Relaxed structures: SiO2

Biaxial strain was applied to SiO2 in the (001) plane. Positive strain is tensile. The atoms and the rest of the lattice relaxed, so that the only stress is the imposed one.

SiO2 (I4/mmm), unstable to distortion according to a learned potential, relaxed in r2SCAN (VASP):
{"group": "I4/mmm", "cell": {"a": 8.941, "c": 5.233}, "sites": [["O", "8f", 0.25, 0.25, 0.25], ["O", "8i", 0, 0.2087, 0], ["Si", "8h", 0.177, 0.177, 0]]}

SiO2 (I4/mmm), +0.5% biaxial strain in the (001) plane, relaxed in r2SCAN (VASP):
{"group": "I4/mmm", "cell": {"a": 8.986, "c": 5.209}, "sites": [["O", "8f", 0.25, 0.25, 0.25], ["O", "8i", 0, 0.2077, 0], ["Si", "8h", 0.1765, 0.1765, 0]]}

SiO2 (I4/mmm), +0.5% biaxial strain in the (001) plane, relaxed in PBE (GPAW):
{"group": "I4/mmm", "cell": {"a": 9.103, "c": 5.278}, "sites": [["O", "8f", 0.25, 0.25, 0.25], ["O", "8i", 0, 0.2088, 0], ["Si", "8h", 0.1764, 0.1764, 0]]}

SiO2 (I4/mmm), +1% biaxial strain in the (001) plane, relaxed in r2SCAN (VASP):
{"group": "I4/mmm", "cell": {"a": 9.031, "c": 5.186}, "sites": [["O", "8f", 0.25, 0.25, 0.25], ["O", "8i", 0, 0.2066, 0], ["Si", "8h", 0.1761, 0.1761, 0]]}

SiO2 (I4/mmm), +1% biaxial strain in the (001) plane, relaxed in PBE (GPAW):
{"group": "I4/mmm", "cell": {"a": 9.148, "c": 5.254}, "sites": [["O", "8f", 0.25, 0.25, 0.25], ["O", "8i", 0, 0.2078, 0], ["Si", "8h", 0.176, 0.176, 0]]}

SiO2 (I4/mmm), +1.5% biaxial strain in the (001) plane, relaxed in r2SCAN (VASP):
{"group": "I4/mmm", "cell": {"a": 9.075, "c": 5.163}, "sites": [["O", "8f", 0.25, 0.25, 0.25], ["O", "8i", 0, 0.2056, 0], ["Si", "8h", 0.1756, 0.1756, 0]]}

SiO2 (I4/mmm), +1.5% biaxial strain in the (001) plane, relaxed in PBE (GPAW):
{"group": "I4/mmm", "cell": {"a": 9.194, "c": 5.231}, "sites": [["O", "8f", 0.25, 0.25, 0.25], ["O", "8i", 0, 0.2068, 0], ["Si", "8h", 0.1755, 0.1755, 0]]}

SiO2 (I4/mmm), +1.5% biaxial strain in the (001) plane, other dimensions held, relaxed in r2SCAN (VASP):
{"group": "I4/mmm", "cell": {"a": 9.075, "c": 5.233}, "sites": [["O", "8f", 0.25, 0.25, 0.25], ["O", "8i", 0, 0.206, 0], ["Si", "8h", 0.1762, 0.1762, 0]]}

SiO2 (I4/mmm), +1.5% biaxial strain in the (001) plane, other dimensions held, relaxed in PBE (GPAW):
{"group": "I4/mmm", "cell": {"a": 9.194, "c": 5.303}, "sites": [["O", "8f", 0.25, 0.25, 0.25], ["O", "8i", 0, 0.207, 0], ["Si", "8h", 0.1761, 0.1761, 0]]}
